Y4AlIn3O12 (P-1)

This crystal was built from YGaO3 (Pnma) by replacing 75% of the Ga by Al in an ordered pattern, then replacing Al by In, then replacing Ga by Al.

We optimised the atoms and lattice with plane-wave r2SCAN in VASP, keeping the symmetry. We then ran G0W0@r2SCAN (VASP) on the result. For comparison we relaxed it with PBEsol (VASP).

Computing times, on virtual CPUs of a shared Intel Xeon server
Method | k-points | One run
r2SCAN (VASP) | 4×3×4 | 4.9 min on 6 CPUs
PBEsol (VASP) | 4×3×4 | 2.7 min on 4 CPUs
SCAN (VASP) | 4×3×4 | 7.5 min on 4 CPUs
OFR2 (VASP) | 4×3×4 | 2.6 min on 4 CPUs
HSE06 (VASP) | 2×2×3 | 12 min on 16 CPUs
G0W0@r2SCAN (VASP) | 2×2×2 | 24 min on 16 CPUs
evGW0@r2SCAN (VASP) | 2×1×2 | 13 min on 16 CPUs
G0W0+BSE (VASP) | 4×3×4 | 48 min on 16 CPUs
One run is the wall time to compute the 20-atom cell from scratch, at fixed geometry with those k-points, plus any analysis of its bands, orbitals and charges, which differs between methods. The time of a method with +BSE in its name includes its semilocal bands and screening, but not the run whose gap it borrows.

The G0W0@r2SCAN gap is rough, as its basis and k-mesh aren't fully converged.

The crystal is triclinic, P-1 (No. 2), with a = 5.385 Å, b = 5.718 Å, c = 8.000 Å, α = 90.8°, β = 90.1°, γ = 90.0°. Its sites are O 2i (0.635, 0.439, 0.252), 2i (0.127, 0.055, 0.731), 2i (0.711, 0.180, 0.555), 2i (0.175, 0.289, 0.439), 2i (0.186, 0.308, 0.079), 2i (0.311, 0.807, 0.085); In 1a (0, 0, 0), 1e (1/2, 1/2, 0), 1h (1/2, 1/2, 1/2); Al 1b (0, 0, 1/2); Y 2i (0.478, 0.063, 0.265), 2i (0.022, 0.570, 0.262).

Property | Method and value
Band gap (eV) | r2SCAN gives 3.83, G0W0@r2SCAN gives 4.99, PBEsol gives 3.15
Formation energy (eV/atom) | r2SCAN gives −3.046, PBEsol gives −2.823
Volume per atom (Å³) | r2SCAN gives 12.32, PBEsol gives 12.21
Harmonic-mean electron mass (m_e) | r2SCAN gives 0.423, PBEsol gives 0.407

In r2SCAN the gap is direct; the valence edge is mainly O p. The self-consistent evGW0@r2SCAN in the program VASP gives a band gap of 5.08 eV. Excitons were added by the Bethe-Salpeter equation (G0W0+BSE, in VASP), on PBEsol bands moved rigidly to the gap of G0W0@r2SCAN. The equation's k-mesh and limited bands can put its refractive index 5% off, or 10% near the absorption edge. Too narrow a borrowed gap puts the excitons too low by as much, and an index too high. In G0W0+BSE, the mean refractive index at 589 nm is 2.10.

At 0 K, the machine-learned potential MACE-MPA-0 finds no imaginary vibration in a supercell of 80 atoms.